Relaxed structures: Sn2HgS3

Films of Sn2HgS3 with (100) faces were cut to different thicknesses. Each has the bulk's composition, and bare surfaces. Indices refer to the conventional cell of the ordered crystal (I4/mmm). On the cubic axes of the simpler crystal in which Sn and Hg aren't told apart, (100) is of the type {110}. The in-plane lattice was held at the bulk's, and all atoms relaxed.

The (100) surface of Sn2HgS3 (I4/mmm), 3.9 Å film, relaxed in r2SCAN:
12
Lattice="3.9845 0 0 0 17.5373 0 0 0 14.9736" pbc="T T F"
S 1.661 0 5.313
Sn 1.661 2.454 5.883
Sn 1.661 15.083 5.883
S 1.661 6.396 7.279
Hg 1.661 8.769 7.294
S 1.661 11.141 7.279
Hg 3.653 0 7.679
S 3.653 2.372 7.695
S 3.653 15.165 7.695
Sn 3.653 6.315 9.091
Sn 3.653 11.223 9.091
S 3.653 8.769 9.66

The (100) surface of Sn2HgS3 (I4/mmm), 3.9 Å film, relaxed in PBEsol:
12
Lattice="3.9484 0 0 0 17.2388 0 0 0 14.9736" pbc="T T F"
S 1.646 0 5.813
Sn 1.646 2.706 6.277
Sn 1.646 14.533 6.277
S 1.646 6.095 6.961
S 1.646 11.144 6.961
Hg 3.62 0 7.501
Hg 1.646 8.619 7.472
S 3.62 2.525 8.013
S 3.62 14.714 8.013
Sn 3.62 5.914 8.697
Sn 3.62 11.325 8.697
S 3.62 8.619 9.161

The (100) surface of Sn2HgS3 (I4/mmm), 5.9 Å film, relaxed in r2SCAN:
18
Lattice="3.9845 0 0 0 17.5373 0 0 0 16.9473" pbc="T T F"
Sn 1.661 2.846 6.481
Sn 1.661 14.692 6.481
Hg 1.661 8.769 6.622
S 1.661 0 6.709
S 1.661 5.609 6.713
S 1.661 11.929 6.713
Hg 3.653 0 8.474
S 3.653 3.069 8.474
Sn 3.653 5.835 8.474
S 3.653 8.769 8.474
Sn 3.653 11.703 8.474
S 3.653 14.468 8.474
S 1.661 0 10.238
S 1.661 5.609 10.234
S 1.661 11.929 10.234
Hg 1.661 8.769 10.325
Sn 1.661 2.846 10.466
Sn 1.661 14.692 10.466

The (100) surface of Sn2HgS3 (I4/mmm), 5.9 Å film, relaxed in PBEsol:
18
Lattice="3.9484 0 0 0 17.2388 0 0 0 16.9473" pbc="T T F"
Sn 1.646 2.828 6.516
Sn 1.646 14.41 6.516
Hg 1.646 8.619 6.639
S 1.646 0 6.716
S 1.646 5.574 6.695
S 1.646 11.664 6.695
Hg 3.62 0 8.474
S 3.62 3.022 8.474
Sn 3.62 5.788 8.474
S 3.62 8.619 8.474
Sn 3.62 11.451 8.474
S 3.62 14.217 8.474
S 1.646 0 10.231
S 1.646 5.574 10.252
Hg 1.646 8.619 10.309
S 1.646 11.664 10.252
Sn 1.646 2.828 10.432
Sn 1.646 14.41 10.432

The (100) surface of Sn2HgS3 (I4/mmm), 7.9 Å film, relaxed in r2SCAN:
24
Lattice="3.9845 0 0 0 17.5373 0 0 0 18.9209" pbc="T T F"
Sn 1.661 2.558 5.771
Sn 1.661 14.979 5.771
S 1.661 0 6.482
S 1.661 6.372 6.583
S 1.661 11.165 6.583
Hg 1.661 8.769 6.748
S 3.653 3.07 7.399
S 3.653 14.467 7.399
Hg 3.653 0 8.271
Sn 3.653 5.887 8.305
Sn 3.653 11.651 8.305
S 3.653 8.769 8.888
S 1.661 0 10.033
Sn 1.661 2.882 10.616
Sn 1.661 14.655 10.616
Hg 1.661 8.769 10.65
S 1.661 5.699 11.522
S 1.661 11.839 11.522
Hg 3.653 0 12.173
S 3.653 2.396 12.338
S 3.653 15.141 12.338
S 3.653 8.769 12.439
Sn 3.653 6.21 13.15
Sn 3.653 11.327 13.15

The (100) surface of Sn2HgS3 (I4/mmm), 7.9 Å film, relaxed in PBEsol:
24
Lattice="3.9484 0 0 0 17.2388 0 0 0 18.9209" pbc="T T F"
Sn 1.646 2.63 5.963
Sn 1.646 14.608 5.963
S 1.646 0 6.33
S 1.646 6.236 6.785
S 1.646 11.003 6.785
Hg 1.646 8.619 6.931
S 3.62 2.98 7.651
S 3.62 14.259 7.651
Hg 3.62 0 8.115
Sn 3.62 5.83 8.555
Sn 3.62 11.409 8.555
S 3.62 8.619 9.046
S 1.646 0 9.875
Sn 1.646 2.79 10.366
Sn 1.646 14.449 10.366
Hg 1.646 8.619 10.806
S 1.646 5.64 11.27
S 1.646 11.599 11.27
Hg 3.62 0 11.99
S 3.62 2.383 12.136
S 3.62 14.855 12.136
S 3.62 8.619 12.591
Sn 3.62 5.989 12.958
Sn 3.62 11.25 12.958
